Relaxed structures: Ta4SnC2Se

A uniaxial stress strained Ta4SnC2Se along [1-100]. Positive strain is tensile. Indices refer to the conventional cell of the ordered crystal (P-6m2). The atoms and the rest of the lattice relaxed, so that the only stress is the imposed one.

Ta4SnC2Se (P-6m2), -1.5% uniaxial strain along [1-100], relaxed in r2SCAN (VASP):
{"group": "Amm2", "cell": {"a": 12.751, "b": 3.341, "c": 5.705}, "sites": [["C", "4c", 0.2635, 0, 0.6666], ["Se", "2b", 0.5, 0, 0.3354], ["Sn", "2a", 0, 0, 0.9977], ["Ta", "4c", 0.1786, 0, 0.3327], ["Ta", "4c", 0.3476, 0, 0.0008]]}

Ta4SnC2Se (P-6m2), -1.5% uniaxial strain along [1-100], relaxed in PBEsol (GPAW):
{"group": "Amm2", "cell": {"a": 12.926, "b": 3.276, "c": 5.577}, "sites": [["C", "4c", 0.2631, 0, 0.6666], ["Se", "2b", 0.5, 0, 0.3363], ["Sn", "2a", 0, 0, 0.9971], ["Ta", "4c", 0.1773, 0, 0.3324], ["Ta", "4c", 0.3501, 0, 0.0009]]}

Ta4SnC2Se (P-6m2), +1.5% uniaxial strain along [1-100], relaxed in r2SCAN (VASP):
{"group": "Amm2", "cell": {"a": 12.551, "b": 3.34, "c": 5.879}, "sites": [["C", "4c", 0.2633, 0, 0.3333], ["Se", "2b", 0.5, 0, 0.6685], ["Sn", "2a", 0, 0, 0.9976], ["Ta", "4c", 0.179, 0, 0.6662], ["Ta", "4c", 0.3454, 0, 0.0008]]}

Ta4SnC2Se (P-6m2), +1.5% uniaxial strain along [1-100], relaxed in PBEsol (GPAW):
{"group": "Amm2", "cell": {"a": 12.745, "b": 3.266, "c": 5.747}, "sites": [["C", "4c", 0.2631, 0, 0.3333], ["Se", "2b", 0.5, 0, 0.6691], ["Sn", "2a", 0, 0, 0.9975], ["Ta", "4c", 0.1778, 0, 0.666], ["Ta", "4c", 0.3494, 0, 0.0007]]}

Ta4SnC2Se (P-6m2), +3% uniaxial strain along [1-100], relaxed in r2SCAN (VASP):
{"group": "Amm2", "cell": {"a": 12.483, "b": 3.332, "c": 5.965}, "sites": [["C", "4c", 0.2632, 0, 0.3332], ["Se", "2b", 0.5, 0, 0.6702], ["Sn", "2a", 0, 0, 0.9955], ["Ta", "4c", 0.1792, 0, 0.6658], ["Ta", "4c", 0.3446, 0, 0.0014]]}

Ta4SnC2Se (P-6m2), +3% uniaxial strain along [1-100], relaxed in PBEsol (GPAW):
{"group": "Amm2", "cell": {"a": 12.614, "b": 3.273, "c": 5.832}, "sites": [["C", "4c", 0.263, 0, 0.3332], ["Se", "2b", 0.5, 0, 0.6708], ["Sn", "2a", 0, 0, 0.9955], ["Ta", "4c", 0.1782, 0, 0.6657], ["Ta", "4c", 0.3486, 0, 0.0012]]}

Ta4SnC2Se (P-6m2), +3% uniaxial strain along [1-100], other dimensions held, relaxed in r2SCAN (VASP):
{"group": "Amm2", "cell": {"a": 12.639, "b": 3.344, "c": 5.965}, "sites": [["C", "4c", 0.2637, 0, 0.3333], ["Se", "2b", 0.5, 0, 0.6695], ["Sn", "2a", 0, 0, 0.9964], ["Ta", "4c", 0.1804, 0, 0.6659], ["Ta", "4c", 0.3443, 0, 0.0012]]}

Ta4SnC2Se (P-6m2), +3% uniaxial strain along [1-100], other dimensions held, relaxed in PBEsol (GPAW):
{"group": "Amm2", "cell": {"a": 12.843, "b": 3.269, "c": 5.832}, "sites": [["C", "4c", 0.2636, 0, 0.3332], ["Se", "2b", 0.5, 0, 0.6707], ["Sn", "2a", 0, 0, 0.9959], ["Ta", "4c", 0.1792, 0, 0.6656], ["Ta", "4c", 0.3488, 0, 0.0012]]}
